Relaxed structures: TaCuAl2

In TaCuAl2, a fraction x of the Cu atoms was replaced by Pt. Every composition used one cell of 16 atoms with 4 of these sites, and the atoms and the lattice relaxed.

TaCuAl2 (Fmmm), relaxed in PBE (VASP):
{"group": "Fmmm", "cell": {"a": 5.385, "b": 5.39, "c": 8.596}, "sites": [["Al", "8f", 0.25, 0.25, 0.25], ["Cu", "4b", 0, 0, 0.5], ["Ta", "4a", 0, 0, 0]]}

Ta2CuPtAl4 (Cmmm), relaxed in PBE (VASP):
{"group": "Cmmm", "cell": {"a": 5.486, "b": 8.446, "c": 5.489}, "sites": [["Al", "8m", 0.25, 0.25, 0.2501], ["Cu", "2b", 0, 0.5, 0], ["Pt", "2d", 0, 0, 0.5], ["Ta", "2a", 0, 0, 0], ["Ta", "2c", 0, 0.5, 0.5]]}
